Ag2AuGaF6 (C2/m)

The starting structure is a calculated one from the Alexandria database (agm004956770).

Method
The geometry is from HSE06 (our DFT code, 420 eV cutoff) under symmetry constraints. Single-point runs followed with r2SCAN+D3(BJ)-ATM (our DFT code). Values from r2SCAN (our DFT code) and the machine-learned potential SevenNet-l3i5 follow a separate relaxation.

Computing times, on virtual CPUs of a shared AMD EPYC server
Method | k-points | One run
HSE06 (our DFT code) | 5×5×6 | 70 s on 4 CPUs
HSE06 (VASP) | 3×3×3 | not given
r2SCAN (our DFT code) | 5×5×6 | 61 s on 1 CPU
r2SCAN+D3(BJ)-ATM (our DFT code) | 5×5×6 | 49 s on 1 CPU
HISS (our DFT code) | 3×3×3 | 72 s on 1 CPU
SevenNet-l3i5 | n/a | under 1 s on 1 CPU
One run is the wall time to compute the 10-atom cell from scratch, at fixed geometry with those k-points, plus any analysis of its bands, orbitals and charges, which differs between methods. Semilocal runs correct the energies, forces and stresses of HSE06 (VASP) for a coarse k-mesh, and a single run's time leaves them out.

Structure
Monoclinic, C2/m (No. 12), with a = 7.127 Å, b = 8.749 Å, c = 5.240 Å, β = 113.1°
F 4i (0.304, 0, 0.679), 8j (0.349, 0.152, 0.253)
Ga 2d (0, 1/2, 1/2)
Ag 4g (0, 0.182, 0)
Au 2c (0, 0, 1/2)

Ga has 6 F at 1.87 to 1.96 Å; Ag has 4 F at 2.33 to 2.48 Å.

Stability
At 0 K, PBEsol in our DFT code finds no imaginary vibration at the zone centre, though SevenNet-l3i5 finds a vibration that is very soft or unstable.

Properties
Property | HSE06 | r2SCAN | SevenNet-l3i5 | r2SCAN+D3(BJ)-ATM
Band gap (eV) | 3.07 | 1.64 | n/a | 1.84
Formation energy (eV/atom) | −1.691 | −1.793 | −1.617 | n/a
Volume per atom (Å³) | 15.02 | 13.98 | 15.22 | n/a
Bulk modulus (GPa) | n/a | n/a | 42 | n/a
Harmonic-mean electron mass (m_e) | n/a | 0.943 | n/a | 0.921
Harmonic-mean hole mass (m_e) | n/a | 2.43 | n/a | 2.50

In HSE06 the conduction edge is mainly Au d and Ag s. The hybrid HISS in our DFT code disagrees on the band gap, giving 3.84 eV.